Relaxed structures: Ga2PAs

The amount of Se in strained Ga2PAs was varied, by putting it in place of one As atom in cells of 36 and 16 atoms. In each cell the atoms and the lattice normal to the strained plane relaxed.

Se substituting for As in Ga2PAs (Cm), under -0.75% of biaxial strain in the (11-20) plane ({110} on the underlying cubic axes), 11.1% Se, relaxed in PBEsol:
36
Lattice="5.6218 3.1788 5.9376 -5.6218 -3.1788 5.9376 8.992 -6.3572 0" pbc="T T T"
As 5.623 -3.949 1.972
Ga 1.187 -3.18 1.978
P 1.106 -0.807 1.985
Ga 3.317 -0.029 1.968
Ga 5.538 -6.343 2.06
As 4.496 -0.781 3.943
As 6.751 -7.157 3.969
Ga 2.312 -6.34 3.952
P 2.24 -3.97 3.958
P 8.979 -3.976 3.968
Ga 4.449 -3.199 3.962
Ga 0.059 0.012 3.957
P 3.354 -7.142 5.938
Ga 5.571 -6.373 5.938
As -1.125 -3.963 5.938
As 5.612 -3.965 5.938
Se 12.355 -3.964 5.938
Ga 1.185 -3.172 5.938
Ga 7.914 -3.164 5.938
Ga -5.472 -3.136 5.938
P 1.104 -0.79 5.938
P 7.86 -0.795 5.938
Ga 3.332 -0.107 5.938
Ga 10.065 -0.014 5.938
As 6.751 -7.157 7.906
Ga 2.312 -6.34 7.923
P 2.24 -3.97 7.917
P 8.979 -3.976 7.907
Ga 4.449 -3.199 7.913
As 4.496 -0.781 7.932
Ga 0.059 0.012 7.918
Ga 5.538 -6.343 9.815
As 5.623 -3.949 9.903
Ga 1.187 -3.18 9.897
P 1.106 -0.807 9.89
Ga 3.317 -0.029 9.907

Se substituting for As in Ga2PAs (Cm), under -0.75% of biaxial strain in the (11-20) plane ({110} on the underlying cubic axes), 25% Se, relaxed in PBEsol:
16
Lattice="4.4984 6.3574 0 2.2468 -6.3573 -3.9904 -2.2468 6.3573 -3.9904" pbc="T T T"
P 1.1 -0.802 -5.979
As 3.374 2.408 -5.972
Ga -1.053 3.184 -5.976
Ga 1.039 6.363 -5.905
P 2.219 -3.961 -3.99
Se 4.481 -0.779 -3.99
Ga 0.075 0.018 -3.99
P -0.019 2.385 -3.99
Ga 2.19 3.147 -3.99
As 2.268 5.559 -3.99
Ga -2.098 6.395 -3.99
Ga -0.04 9.432 -3.99
Ga 1.039 6.363 -2.076
P 1.1 -0.802 -2.002
As 3.374 2.408 -2.009
Ga -1.053 3.184 -2.004
